Computed properties of PbCd5SeTe5 (P3m1)

The starting structure is that of CdTe (P6_3mc), with 1/6 of the Cd replaced by Pb and 1/6 of the Te replaced by Se in one ordered arrangement.

How was it computed?
PBE: plane-wave DFT (VASP), gave the structure
HSE06@PBE: hybrid DFT (GPAW), at the PBE geometry
MACE-MPA-0: machine-learned potential, relaxed for itself
MS2: meta-GGA DFT (VASP), at the PBE geometry

Computing times, on virtual CPUs of a shared server
Method | k-points | One run
PBE (VASP) | 7×7×1 | not given
MS2 (VASP) | 7×7×1 | not given
HSE06@PBE (GPAW) | 4×4×1 | 2.4 min on 4 CPUs
MACE-MPA-0 | n/a | under 1 s on 1 CPU
One run is the wall time to compute the 12-atom cell from scratch, at fixed geometry with those k-points, plus any analysis of its bands, orbitals and charges, which differs between methods.

A machine-learned potential finds that this structure, once disturbed, distorts and gains at least 23 meV per atom. Spin-orbit coupling is left out of the properties listed below, though the crystal holds Pb and Te.

What does the calculation predict?
Band gap (eV): PBE gives 0.50, HSE06@PBE gives 1.07, MS2 gives 0.69
Formation energy (eV/atom): PBE gives −0.426, MACE-MPA-0 gives −0.461
Volume per atom (Å³): PBE gives 36.91, MACE-MPA-0 gives 37.62
Harmonic-mean electron mass (m_e): PBE gives 0.259
Harmonic-mean hole mass (m_e): PBE gives 0.32

In PBE the gap is direct; the valence edge is mainly Te p; the conduction edge is mainly Cd s and Te p.

What is known of its stability?
At 0 K, MACE-MPA-0 finds a vibration that is very soft or unstable.

Where are the atoms?
The crystal is trigonal (P3m1). Its primitive cell in extended XYZ format, in Å:
12
Lattice="4.6389 0 0 -2.3195 4.0174 0 0 0 23.7631" pbc="T T T"
Se 0 2.678 2.733
Cd 0 2.678 0.015
Cd 2.319 1.339 3.409
Cd 2.319 1.339 12.217
Cd 0 2.678 16.063
Cd 2.319 1.339 19.919
Te 2.319 1.339 6.319
Te 0 2.678 11.212
Te 2.319 1.339 15.104
Te 0 2.678 18.955
Te 2.319 1.339 22.814
Pb 0 2.678 7.876